Relaxed structures: Ti3WAl2C2

In Ti3WAl2C2, one Ti atom in 12 (site 2 of 3) was replaced by Zr, Mo or Ag. All runs used one cell of 32 atoms, in which the atoms and the lattice relaxed.

Ti3WAl2C2 (P3m1), relaxed in HSE06:
{"group": "P3m1", "cell": {"a": 3.021, "c": 13.587}, "sites": [["Al", "1a", 0, 0, 0.7493], ["Al", "1c", "2/3", "1/3", 0.2518], ["C", "1b", "1/3", "2/3", 0.0003], ["C", "1b", "1/3", "2/3", 0.501], ["Ti", "1a", 0, 0, 0.0855], ["Ti", "1c", "2/3", "1/3", 0.5832], ["Ti", "1c", "2/3", "1/3", 0.9169], ["W", "1a", 0, 0, 0.412]]}

Ti3WAl2C2 (P3m1), relaxed in HSE03+SOC:
{"group": "P3m1", "cell": {"a": 3.022, "c": 13.6}, "sites": [["Al", "1a", 0, 0, 0.2507], ["Al", "1c", "2/3", "1/3", 0.7484], ["C", "1b", "1/3", "2/3", 0.4991], ["C", "1b", "1/3", "2/3", 0.9996], ["Ti", "1a", 0, 0, 0.9145], ["Ti", "1c", "2/3", "1/3", 0.0831], ["Ti", "1c", "2/3", "1/3", 0.4166], ["W", "1a", 0, 0, 0.588]]}

Zr substituting for Ti (site 2 of 3) in Ti3WAl2C2 (P3m1), 1 in 12, relaxed in r2SCAN:
{"group": "P3m1", "cell": {"a": 6.095, "c": 13.705}, "sites": [["Al", "1a", 0, 0, 0.2518], ["Al", "1c", "2/3", "1/3", 0.7489], ["Al", "3d", 0.0138, 0.5069, 0.2558], ["Al", "3d", 0.1673, 0.3346, 0.7484], ["C", "1b", "1/3", "2/3", 0.5015], ["C", "1b", "1/3", "2/3", 0.9991], ["C", "3d", 0.3274, 0.1637, 0.9967], ["C", "3d", 0.3343, 0.1671, 0.501], ["Ti", "1a", 0, 0, 0.5841], ["Ti", "1a", 0, 0, 0.9135], ["Ti", "3d", 0.0007, 0.5003, 0.9152], ["Ti", "3d", 0.1665, 0.3331, 0.0839], ["Ti", "3d", 0.5004, 0.0007, 0.5838], ["W", "1c", "2/3", "1/3", 0.4115], ["W", "3d", 0.1666, 0.3332, 0.4139], ["Zr", "1c", "2/3", "1/3", 0.0937]]}

Zr substituting for Ti (site 2 of 3) in Ti3WAl2C2 (P3m1), 1 in 12, relaxed in PBEsol:
{"group": "P3m1", "cell": {"a": 6.067, "c": 13.629}, "sites": [["Al", "1a", 0, 0, 0.2513], ["Al", "1c", "2/3", "1/3", 0.749], ["Al", "3d", 0.0127, 0.5063, 0.2553], ["Al", "3d", 0.1673, 0.3345, 0.7485], ["C", "1b", "1/3", "2/3", 0.5018], ["C", "1b", "1/3", "2/3", 0.9992], ["C", "3d", 0.3275, 0.1637, 0.9967], ["C", "3d", 0.3342, 0.1671, 0.5014], ["Ti", "1a", 0, 0, 0.5841], ["Ti", "1a", 0, 0, 0.9135], ["Ti", "3d", 0.0009, 0.5004, 0.9152], ["Ti", "3d", 0.1665, 0.3329, 0.0834], ["Ti", "3d", 0.5003, 0.0006, 0.5838], ["W", "1c", "2/3", "1/3", 0.4124], ["W", "3d", 0.1666, 0.3332, 0.4144], ["Zr", "1c", "2/3", "1/3", 0.0929]]}

Zr substituting for Ti (site 2 of 3) in Ti3WAl2C2 (P3m1), 1 in 12, relaxed in r2SCAN+SOC:
{"group": "P3m1", "cell": {"a": 6.093, "c": 13.708}, "sites": [["Al", "1a", 0, 0, 0.2517], ["Al", "1c", "2/3", "1/3", 0.7489], ["Al", "3d", 0.0137, 0.5068, 0.2557], ["Al", "3d", 0.1673, 0.3346, 0.7484], ["C", "1b", "1/3", "2/3", 0.5015], ["C", "1b", "1/3", "2/3", 0.9992], ["C", "3d", 0.3274, 0.1637, 0.9967], ["C", "3d", 0.3342, 0.1671, 0.501], ["Ti", "1a", 0, 0, 0.5843], ["Ti", "1a", 0, 0, 0.9135], ["Ti", "3d", 0.0007, 0.5003, 0.9152], ["Ti", "3d", 0.1665, 0.333, 0.0839], ["Ti", "3d", 0.5003, 0.0007, 0.5839], ["W", "1c", "2/3", "1/3", 0.4115], ["W", "3d", 0.1666, 0.3332, 0.4138], ["Zr", "1c", "2/3", "1/3", 0.0936]]}

Zr substituting for Ti (site 2 of 3) in Ti3WAl2C2 (P3m1), 1 in 12, relaxed in HSE06:
{"group": "P3m1", "cell": {"a": 6.076, "c": 13.65}, "sites": [["Al", "1a", 0, 0, 0.252], ["Al", "1c", "2/3", "1/3", 0.7488], ["Al", "3d", 0.013, 0.5065, 0.2559], ["Al", "3d", 0.1673, 0.3347, 0.7483], ["C", "1b", "1/3", "2/3", 0.5021], ["C", "1b", "1/3", "2/3", 0.999], ["C", "3d", 0.3271, 0.1635, 0.9964], ["C", "3d", 0.3342, 0.1671, 0.5016], ["Ti", "1a", 0, 0, 0.5834], ["Ti", "1a", 0, 0, 0.9137], ["Ti", "3d", 0.0005, 0.5003, 0.9155], ["Ti", "3d", 0.1664, 0.3328, 0.0833], ["Ti", "3d", 0.5004, 0.0007, 0.5832], ["W", "1c", "2/3", "1/3", 0.4123], ["W", "3d", 0.1667, 0.3334, 0.4143], ["Zr", "1c", "2/3", "1/3", 0.0932]]}

Zr substituting for Ti (site 2 of 3) in Ti3WAl2C2 (P3m1), 1 in 12, relaxed in HSE03+SOC:
{"group": "P3m1", "cell": {"a": 6.079, "c": 13.662}, "sites": [["Al", "1a", 0, 0, 0.2518], ["Al", "1c", "2/3", "1/3", 0.7488], ["Al", "3d", 0.0129, 0.5064, 0.2557], ["Al", "3d", 0.1674, 0.3347, 0.7483], ["C", "1b", "1/3", "2/3", 0.5021], ["C", "1b", "1/3", "2/3", 0.999], ["C", "3d", 0.3271, 0.1636, 0.9964], ["C", "3d", 0.3341, 0.1671, 0.5016], ["Ti", "1a", 0, 0, 0.5836], ["Ti", "1a", 0, 0, 0.9136], ["Ti", "3d", 0.0006, 0.5003, 0.9155], ["Ti", "3d", 0.1664, 0.3328, 0.0833], ["Ti", "3d", 0.5003, 0.0007, 0.5833], ["W", "1c", "2/3", "1/3", 0.4123], ["W", "3d", 0.1666, 0.3333, 0.4143], ["Zr", "1c", "2/3", "1/3", 0.0931]]}

Mo substituting for Ti (site 2 of 3) in Ti3WAl2C2 (P3m1), 1 in 12, relaxed in r2SCAN:
{"group": "P3m1", "cell": {"a": 6.04, "c": 13.648}, "sites": [["Al", "1a", 0, 0, 0.2526], ["Al", "1c", "2/3", "1/3", 0.7493], ["Al", "3d", 0.1673, 0.3346, 0.7492], ["Al", "3d", 0.5023, 0.0045, 0.2505], ["C", "1b", "1/3", "2/3", 0.0005], ["C", "1b", "1/3", "2/3", 0.4997], ["C", "3d", 0.3326, 0.1663, 0.5002], ["C", "3d", 0.3329, 0.1664, 0.0004], ["Mo", "1c", "2/3", "1/3", 0.0881], ["Ti", "1a", 0, 0, 0.5835], ["Ti", "1a", 0, 0, 0.9172], ["Ti", "3d", 0, 0.5, 0.9159], ["Ti", "3d", 0.0004, 0.5002, 0.5842], ["Ti", "3d", 0.1671, 0.3342, 0.0882], ["W", "1c", "2/3", "1/3", 0.4126], ["W", "3d", 0.1666, 0.3333, 0.4102]]}

Mo substituting for Ti (site 2 of 3) in Ti3WAl2C2 (P3m1), 1 in 12, relaxed in PBEsol:
{"group": "P3m1", "cell": {"a": 6.014, "c": 13.569}, "sites": [["Al", "1a", 0, 0, 0.252], ["Al", "1c", "2/3", "1/3", 0.7493], ["Al", "3d", 0.1672, 0.3344, 0.7493], ["Al", "3d", 0.5019, 0.0037, 0.2501], ["C", "1b", "1/3", "2/3", 0.0006], ["C", "1b", "1/3", "2/3", 0.5], ["C", "3d", 0.3326, 0.1663, 0.5004], ["C", "3d", 0.3329, 0.1665, 0.0005], ["Mo", "1c", "2/3", "1/3", 0.0874], ["Ti", "1a", 0, 0, 0.5834], ["Ti", "1a", 0, 0, 0.9173], ["Ti", "3d", 0.0001, 0.5, 0.916], ["Ti", "3d", 0.0003, 0.5001, 0.584], ["Ti", "3d", 0.1672, 0.3344, 0.0878], ["W", "1c", "2/3", "1/3", 0.4128], ["W", "3d", 0.1667, 0.3333, 0.4109]]}

Mo substituting for Ti (site 2 of 3) in Ti3WAl2C2 (P3m1), 1 in 12, relaxed in r2SCAN+SOC:
{"group": "P3m1", "cell": {"a": 6.036, "c": 13.655}, "sites": [["Al", "1a", 0, 0, 0.2525], ["Al", "1c", "2/3", "1/3", 0.7493], ["Al", "3d", 0.1672, 0.3345, 0.7492], ["Al", "3d", 0.5023, 0.0046, 0.2505], ["C", "1b", "1/3", "2/3", 0.0005], ["C", "1b", "1/3", "2/3", 0.4998], ["C", "3d", 0.3326, 0.1663, 0.5002], ["C", "3d", 0.3329, 0.1665, 0.0004], ["Mo", "1c", "2/3", "1/3", 0.0881], ["Ti", "1a", 0, 0, 0.5837], ["Ti", "1a", 0, 0, 0.9172], ["Ti", "3d", 0, 0.5, 0.9158], ["Ti", "3d", 0.0004, 0.5002, 0.5844], ["Ti", "3d", 0.1671, 0.3342, 0.0882], ["W", "1c", "2/3", "1/3", 0.4125], ["W", "3d", 0.1667, 0.3333, 0.4101]]}

Mo substituting for Ti (site 2 of 3) in Ti3WAl2C2 (P3m1), 1 in 12, relaxed in HSE06:
{"group": "P3m1", "cell": {"a": 6.02, "c": 13.596}, "sites": [["Al", "1a", 0, 0, 0.2528], ["Al", "1c", "2/3", "1/3", 0.7491], ["Al", "3d", 0.1674, 0.3349, 0.749], ["Al", "3d", 0.5029, 0.0058, 0.2505], ["C", "1b", "1/3", "2/3", 0.5002], ["C", "1b", "1/3", "2/3", 0.9999], ["C", "3d", 0.3322, 0.1661, 0.5009], ["C", "3d", 0.3326, 0.1663, 0.9999], ["Mo", "1c", "2/3", "1/3", 0.0879], ["Ti", "1a", 0, 0, 0.5829], ["Ti", "1a", 0, 0, 0.9176], ["Ti", "3d", 0.0006, 0.5003, 0.5836], ["Ti", "3d", 0.167, 0.3339, 0.0877], ["Ti", "3d", 0.5001, 0.0003, 0.9161], ["W", "1c", "2/3", "1/3", 0.414], ["W", "3d", 0.1666, 0.3332, 0.4108]]}

Mo substituting for Ti (site 2 of 3) in Ti3WAl2C2 (P3m1), 1 in 12, relaxed in HSE03+SOC:
{"group": "P3m1", "cell": {"a": 6.023, "c": 13.606}, "sites": [["Al", "1a", 0, 0, 0.2526], ["Al", "1c", "2/3", "1/3", 0.7492], ["Al", "3d", 0.1674, 0.3347, 0.7491], ["Al", "3d", 0.5027, 0.0055, 0.2503], ["C", "1b", "1/3", "2/3", 0.0001], ["C", "1b", "1/3", "2/3", 0.5002], ["C", "3d", 0.3323, 0.1662, 0.5008], ["C", "3d", 0.3326, 0.1663, 0.0001], ["Mo", "1c", "2/3", "1/3", 0.0878], ["Ti", "1a", 0, 0, 0.583], ["Ti", "1a", 0, 0, 0.9176], ["Ti", "3d", 0.0006, 0.5003, 0.5838], ["Ti", "3d", 0.167, 0.334, 0.0876], ["Ti", "3d", 0.5001, 0.0002, 0.9162], ["W", "1c", "2/3", "1/3", 0.4137], ["W", "3d", 0.1666, 0.3333, 0.4107]]}

Ag substituting for Ti (site 2 of 3) in Ti3WAl2C2 (P3m1), 1 in 12, relaxed in r2SCAN:
{"group": "P3m1", "cell": {"a": 6.061, "c": 13.753}, "sites": [["Ag", "1c", "2/3", "1/3", 0.1115], ["Al", "1a", 0, 0, 0.2523], ["Al", "1c", "2/3", "1/3", 0.7497], ["Al", "3d", 0.004, 0.502, 0.2542], ["Al", "3d", 0.1688, 0.3375, 0.7483], ["C", "1b", "1/3", "2/3", 0.5004], ["C", "1b", "1/3", "2/3", 0.9994], ["C", "3d", 0.3188, 0.1594, 0.9938], ["C", "3d", 0.333, 0.1665, 0.5011], ["Ti", "1a", 0, 0, 0.5843], ["Ti", "1a", 0, 0, 0.9101], ["Ti", "3d", 0.0005, 0.5002, 0.5837], ["Ti", "3d", 0.1656, 0.3312, 0.0822], ["Ti", "3d", 0.5025, 0.0051, 0.9171], ["W", "1c", "2/3", "1/3", 0.4139], ["W", "3d", 0.1663, 0.3326, 0.4124]]}

Ag substituting for Ti (site 2 of 3) in Ti3WAl2C2 (P3m1), 1 in 12, relaxed in PBEsol:
{"group": "P3m1", "cell": {"a": 6.034, "c": 13.656}, "sites": [["Ag", "1c", "2/3", "1/3", 0.1075], ["Al", "1a", 0, 0, 0.2516], ["Al", "1c", "2/3", "1/3", 0.7501], ["Al", "3d", 0.0025, 0.5013, 0.2534], ["Al", "3d", 0.1685, 0.3371, 0.7487], ["C", "1b", "1/3", "2/3", 0.5006], ["C", "1b", "1/3", "2/3", 0.9994], ["C", "3d", 0.3193, 0.1597, 0.9943], ["C", "3d", 0.3329, 0.1665, 0.5013], ["Ti", "1a", 0, 0, 0.5844], ["Ti", "1a", 0, 0, 0.9105], ["Ti", "3d", 0.0005, 0.5002, 0.5837], ["Ti", "3d", 0.166, 0.3319, 0.0825], ["Ti", "3d", 0.5023, 0.0045, 0.9173], ["W", "1c", "2/3", "1/3", 0.4143], ["W", "3d", 0.1663, 0.3326, 0.4127]]}

Ag substituting for Ti (site 2 of 3) in Ti3WAl2C2 (P3m1), 1 in 12, relaxed in r2SCAN+SOC:
{"group": "P3m1", "cell": {"a": 6.059, "c": 13.756}, "sites": [["Ag", "1c", "2/3", "1/3", 0.1114], ["Al", "1a", 0, 0, 0.2522], ["Al", "1c", "2/3", "1/3", 0.7497], ["Al", "3d", 0.0039, 0.502, 0.2541], ["Al", "3d", 0.1688, 0.3375, 0.7483], ["C", "1b", "1/3", "2/3", 0.5004], ["C", "1b", "1/3", "2/3", 0.9995], ["C", "3d", 0.3189, 0.1594, 0.9938], ["C", "3d", 0.3331, 0.1665, 0.5011], ["Ti", "1a", 0, 0, 0.5845], ["Ti", "1a", 0, 0, 0.9101], ["Ti", "3d", 0.0005, 0.5003, 0.5838], ["Ti", "3d", 0.1656, 0.3312, 0.0822], ["Ti", "3d", 0.5025, 0.005, 0.9171], ["W", "1c", "2/3", "1/3", 0.4138], ["W", "3d", 0.1663, 0.3325, 0.4123]]}

Ag substituting for Ti (site 2 of 3) in Ti3WAl2C2 (P3m1), 1 in 12, relaxed in HSE06:
{"group": "P3m1", "cell": {"a": 6.046, "c": 13.71}, "sites": [["Ag", "1c", "2/3", "1/3", 0.111], ["Al", "1a", 0, 0, 0.2527], ["Al", "1c", "2/3", "1/3", 0.7499], ["Al", "3d", 0.0047, 0.5024, 0.2544], ["Al", "3d", 0.1689, 0.3378, 0.7481], ["C", "1b", "1/3", "2/3", 0.5012], ["C", "1b", "1/3", "2/3", 0.9988], ["C", "3d", 0.3177, 0.1589, 0.9932], ["C", "3d", 0.3329, 0.1665, 0.5018], ["Ti", "1a", 0, 0, 0.5836], ["Ti", "1a", 0, 0, 0.9098], ["Ti", "3d", 0.0003, 0.5002, 0.5832], ["Ti", "3d", 0.1655, 0.3311, 0.0814], ["Ti", "3d", 0.5026, 0.0053, 0.9174], ["W", "1c", "2/3", "1/3", 0.4146], ["W", "3d", 0.1664, 0.3329, 0.4131]]}

Ag substituting for Ti (site 2 of 3) in Ti3WAl2C2 (P3m1), 1 in 12, relaxed in HSE03+SOC:
{"group": "P3m1", "cell": {"a": 6.048, "c": 13.722}, "sites": [["Ag", "1c", "2/3", "1/3", 0.1109], ["Al", "1a", 0, 0, 0.2524], ["Al", "1c", "2/3", "1/3", 0.7499], ["Al", "3d", 0.0048, 0.5024, 0.2543], ["Al", "3d", 0.1689, 0.3377, 0.7481], ["C", "1b", "1/3", "2/3", 0.5012], ["C", "1b", "1/3", "2/3", 0.999], ["C", "3d", 0.3178, 0.1589, 0.9933], ["C", "3d", 0.333, 0.1665, 0.5018], ["Ti", "1a", 0, 0, 0.5838], ["Ti", "1a", 0, 0, 0.9098], ["Ti", "3d", 0.0004, 0.5002, 0.5833], ["Ti", "3d", 0.1655, 0.331, 0.0814], ["Ti", "3d", 0.5026, 0.0052, 0.9175], ["W", "1c", "2/3", "1/3", 0.4145], ["W", "3d", 0.1664, 0.3327, 0.4131]]}
